Trigonal BaGeF2I2 from first principles

This crystal was modelled from PbGeCl2I2 (R-3m; itself made from PbI2 by substitution) by replacing Cl by F, then replacing Pb by Ba.

How was it computed?
Structure relaxed by rev-vdW-DF2 in the program VASP. Also run on that structure: r2SCAN+rVV10 (VASP).

Computing times, on virtual CPUs of a shared server
Method | k-points | One run
rev-vdW-DF2 (VASP) | 7×7×7 | 3.2 min on 1 CPU
r2SCAN+rVV10 (VASP) | 7×7×7 | 7.4 min on 1 CPU
One run is the wall time to compute the 6-atom cell from scratch, at fixed geometry with those k-points, plus any analysis of its bands, orbitals and charges, which differs between methods.

A machine-learned potential finds that this structure, once disturbed, distorts and gains at least 453 meV per atom. Spin-orbit coupling is left out of the properties listed below, though the crystal holds I. The formation energy's elemental references include the I2 molecule.

What does the calculation predict?
Band gap (eV): rev-vdW-DF2 gives 1.61, r2SCAN+rVV10 gives 1.83
Formation energy (eV/atom): rev-vdW-DF2 gives −1.734
Volume per atom (Å³): rev-vdW-DF2 gives 28.10
Harmonic-mean electron mass (m_e): rev-vdW-DF2 gives 0.516

In rev-vdW-DF2 the valence edge is mainly F p and Ge s; the conduction edge is mainly Ba d. Local-orbital LDA in the program SIESTA disagrees on the volume per atom, giving 26.09 Å³.

Where are the atoms?
Trigonal, R-3m (No. 166, hexagonal axes), with a = 4.171 Å, c = 33.561 Å
F 6c (0, 0, 0.3151)
Ge 3a (0, 0, 0)
I 6c (0, 0, 0.0978)
Ba 3b (0, 0, 1/2)

Ge has 6 F at 2.48 and 2 I at 3.28 Å.